Relaxed structures: RhSb2

In RhSb2, a fraction x of the Rh atoms was replaced by Co. Every composition used one cell of 12 atoms with 4 of these sites, and the atoms and the lattice relaxed.

CoRh3Sb8 (P1), relaxed in PBEsol (VASP):
12
Lattice="6.576 -0.0031 -0.0043 -0.0031 6.5032 -0.0013 -2.9934 0.0002 5.9321" pbc="T T T"
Sb 1.915 2.368 0.703
Sb 5.022 0.903 1.038
Rh 0.862 0.003 1.257
Rh 4.21 3.26 1.693
Sb 0.045 4.145 1.988
Sb 3.154 5.61 2.206
Sb 0.404 0.946 3.735
Sb 3.589 2.354 4.02
Co -0.633 3.249 4.228
Rh 2.722 6.494 4.664
Sb -1.436 5.539 4.883
Sb 1.623 4.131 5.145

CoRhSb4 (Pc), relaxed in PBEsol (VASP):
{"group": "Pc", "cell": {"a": 6.537, "b": 6.446, "c": 6.597, "beta": 117.02}, "sites": [["Co", "2a", 0.2282, 0.2502, 0.7131], ["Rh", "2a", 0.7713, 0.2518, 0.2848], ["Sb", "2a", 0.1603, 0.3967, 0.3341], ["Sb", "2a", 0.3449, 0.1061, 0.1236], ["Sb", "2a", 0.6404, 0.3848, 0.8659], ["Sb", "2a", 0.8549, 0.1126, 0.6785]]}

Co3RhSb8 (P1), relaxed in PBEsol (VASP):
12
Lattice="6.4894 -0.0031 -0.0147 -0.003 6.3846 -0.0014 -2.9634 0.0001 5.8268" pbc="T T T"
Sb 1.928 2.345 0.727
Sb 4.948 0.936 0.945
Rh 0.843 0.009 1.254
Co 4.15 3.195 1.642
Sb -0.024 4.057 1.944
Sb 3.131 5.464 2.178
Sb 0.434 0.917 3.709
Sb 3.538 2.262 3.873
Co -0.633 3.183 4.175
Co 2.683 6.381 4.563
Sb -1.478 5.444 4.786
Sb 1.618 4.096 5.069

CoSb2 (P21/c), relaxed in r2SCAN (VASP):
{"group": "P2_1/c", "cell": {"a": 6.486, "b": 6.376, "c": 6.522, "beta": 116.93}, "sites": [["Co", "4e", 0.2311, 0.5, 0.7201], ["Sb", "4e", 0.1512, 0.6433, 0.3351], ["Sb", "4e", 0.3527, 0.1399, 0.6314]]}
